Relaxed structures: ZnHfO3

In ZnHfO3, every Hf atom was replaced by Si, Ge or Sn. Each began in the structure of ZnHfO3, and the atoms and the lattice relaxed within its symmetry.

ZnGeO3 (R-3), held on the lattice of ZnHfO3, relaxed in r2SCAN:
{"group": "R-3", "cell": {"a": 5.334, "c": 14.039}, "sites": [["Ge", "6c", 0, 0, 0.3403], ["O", "18f", 0.0128, 0.3737, 0.927], ["Zn", "6c", 0, 0, 0.1156]]}

ZnGeO3 (R-3), held on the lattice of ZnHfO3, relaxed in PBEsol:
{"group": "R-3", "cell": {"a": 5.326, "c": 13.972}, "sites": [["Ge", "6c", 0, 0, 0.3405], ["O", "18f", 0.0137, 0.6399, 0.926], ["Zn", "6c", 0, 0, 0.1162]]}

ZnGeO3 (R-3), held on the lattice of ZnHfO3, relaxed in r2SCAN+rVV10:
{"group": "R-3", "cell": {"a": 5.323, "c": 13.963}, "sites": [["Ge", "6c", 0, 0, 0.341], ["O", "18f", 0.0135, 0.3746, 0.9264], ["Zn", "6c", 0, 0, 0.1182]]}
